Relaxed structures: MgZn2Ga3

In MgZn2Ga3, every Ga atom was replaced by Al or Ge. Each began in the structure of MgZn2Ga3, and the atoms and the lattice relaxed within its symmetry.

MgZn2Ga3 (Cmmm), relaxed in PBEsol+D3(BJ) (VASP):
{"group": "Cmmm", "cell": {"a": 3.986, "b": 11.949, "c": 3.955}, "sites": [["Ga", "2c", 0, 0.5, 0.5], ["Ga", "4j", 0, 0.1699, 0.5], ["Mg", "2a", 0, 0, 0], ["Zn", "4i", 0, 0.3287, 0]]}

MgZn2Ga3 (Cmmm), relaxed in r2SCAN (our DFT code):
{"group": "Cmmm", "cell": {"a": 4.056, "b": 12.194, "c": 4.023}, "sites": [["Ga", "2c", 0, 0.5, 0.5], ["Ga", "4j", 0, 0.1704, 0.5], ["Mg", "2a", 0, 0, 0], ["Zn", "4i", 0, 0.328, 0]]}

MgZn2Ga3 (Cmmm), relaxed in OFR2 (VASP):
{"group": "Cmmm", "cell": {"a": 4.027, "b": 12.104, "c": 3.993}, "sites": [["Ga", "2c", 0, 0.5, 0.5], ["Ga", "4j", 0, 0.1702, 0.5], ["Mg", "2a", 0, 0, 0], ["Zn", "4i", 0, 0.3284, 0]]}

MgZn2Ga3 (Cmmm), relaxed in HSE06 (our DFT code):
{"group": "Cmmm", "cell": {"a": 4.181, "b": 12.306, "c": 4.03}, "sites": [["Ga", "2c", 0, 0.5, 0.5], ["Ga", "4j", 0, 0.1707, 0.5], ["Mg", "2a", 0, 0, 0], ["Zn", "4i", 0, 0.3294, 0]]}

MgZn2Al3 (Cmmm), relaxed in PBEsol+D3(BJ) (VASP):
{"group": "Cmmm", "cell": {"a": 3.963, "b": 11.802, "c": 4.02}, "sites": [["Al", "2c", 0, 0.5, 0.5], ["Al", "4j", 0, 0.1703, 0.5], ["Mg", "2a", 0, 0, 0], ["Zn", "4i", 0, 0.3307, 0]]}

MgZn2Al3 (Cmmm), relaxed in r2SCAN (our DFT code):
{"group": "Cmmm", "cell": {"a": 4.011, "b": 11.988, "c": 4.082}, "sites": [["Al", "2c", 0, 0.5, 0.5], ["Al", "4j", 0, 0.1705, 0.5], ["Mg", "2a", 0, 0, 0], ["Zn", "4i", 0, 0.3305, 0]]}

MgZn2Al3 (Cmmm), relaxed in OFR2 (VASP):
{"group": "Cmmm", "cell": {"a": 3.996, "b": 11.935, "c": 4.059}, "sites": [["Al", "2c", 0, 0.5, 0.5], ["Al", "4j", 0, 0.1705, 0.5], ["Mg", "2a", 0, 0, 0], ["Zn", "4i", 0, 0.3308, 0]]}

MgZn2Al3 (Cmmm), relaxed in HSE06 (our DFT code):
{"group": "Cmmm", "cell": {"a": 4.091, "b": 12.103, "c": 4.094}, "sites": [["Al", "2c", 0, 0.5, 0.5], ["Al", "4j", 0, 0.1701, 0.5], ["Mg", "2a", 0, 0, 0], ["Zn", "4i", 0, 0.3308, 0]]}

MgZn2Ge3 (Cmmm), unstable to distortion according to a learned potential, relaxed in PBEsol+D3(BJ) (VASP):
{"group": "Cmmm", "cell": {"a": 4.267, "b": 12.155, "c": 3.836}, "sites": [["Ge", "2c", 0, 0.5, 0.5], ["Ge", "4j", 0, 0.1727, 0.5], ["Mg", "2a", 0, 0, 0], ["Zn", "4i", 0, 0.3332, 0]]}

MgZn2Ge3 (Cmmm), unstable to distortion according to a learned potential, relaxed in r2SCAN (our DFT code):
{"group": "Cmmm", "cell": {"a": 4.373, "b": 12.301, "c": 3.888}, "sites": [["Ge", "2c", 0, 0.5, 0.5], ["Ge", "4j", 0, 0.1735, 0.5], ["Mg", "2a", 0, 0, 0], ["Zn", "4i", 0, 0.333, 0]]}

MgZn2Ge3 (Cmmm), unstable to distortion according to a learned potential, relaxed in OFR2 (VASP):
{"group": "Cmmm", "cell": {"a": 4.369, "b": 12.202, "c": 3.854}, "sites": [["Ge", "2c", 0, 0.5, 0.5], ["Ge", "4j", 0, 0.1739, 0.5], ["Mg", "2a", 0, 0, 0], ["Zn", "4i", 0, 0.3342, 0]]}

MgZn2Ge3 (Cmmm), unstable to distortion according to a learned potential, relaxed in HSE06 (our DFT code):
{"group": "Cmmm", "cell": {"a": 4.273, "b": 12.552, "c": 3.995}, "sites": [["Ge", "2c", 0, 0.5, 0.5], ["Ge", "4j", 0, 0.1713, 0.5], ["Mg", "2a", 0, 0, 0], ["Zn", "4i", 0, 0.332, 0]]}

MgZn2Al3 (Cmmm), held on the lattice of MgZn2Ga3, relaxed in PBEsol (our DFT code):
{"group": "Cmmm", "cell": {"a": 4.094, "b": 12.124, "c": 3.994}, "sites": [["Al", "2c", 0, 0.5, 0.5], ["Al", "4j", 0, 0.1715, 0.5], ["Mg", "2a", 0, 0, 0], ["Zn", "4i", 0, 0.3313, 0]]}

MgZn2Al3 (Cmmm), held on the lattice of MgZn2Ga3, relaxed in PBEsol+D3(BJ) (VASP):
{"group": "Cmmm", "cell": {"a": 3.989, "b": 11.942, "c": 3.952}, "sites": [["Al", "2c", 0, 0.5, 0.5], ["Al", "4j", 0, 0.1708, 0.5], ["Mg", "2a", 0, 0, 0], ["Zn", "4i", 0, 0.3313, 0]]}

MgZn2Al3 (Cmmm), held on the lattice of MgZn2Ga3, relaxed in r2SCAN (our DFT code):
{"group": "Cmmm", "cell": {"a": 4.056, "b": 12.195, "c": 4.023}, "sites": [["Al", "2c", 0, 0.5, 0.5], ["Al", "4j", 0, 0.1711, 0.5], ["Mg", "2a", 0, 0, 0], ["Zn", "4i", 0, 0.3312, 0]]}

MgZn2Al3 (Cmmm), held on the lattice of MgZn2Ga3, relaxed in OFR2 (VASP):
{"group": "Cmmm", "cell": {"a": 4.027, "b": 12.104, "c": 3.993}, "sites": [["Al", "2c", 0, 0.5, 0.5], ["Al", "4j", 0, 0.171, 0.5], ["Mg", "2a", 0, 0, 0], ["Zn", "4i", 0, 0.3321, 0]]}

MgZn2Al3 (Cmmm), held on the lattice of MgZn2Ga3, relaxed in HSE06 (our DFT code):
{"group": "Cmmm", "cell": {"a": 4.186, "b": 12.297, "c": 4.027}, "sites": [["Al", "2c", 0, 0.5, 0.5], ["Al", "4j", 0, 0.1713, 0.5], ["Mg", "2a", 0, 0, 0], ["Zn", "4i", 0, 0.332, 0]]}
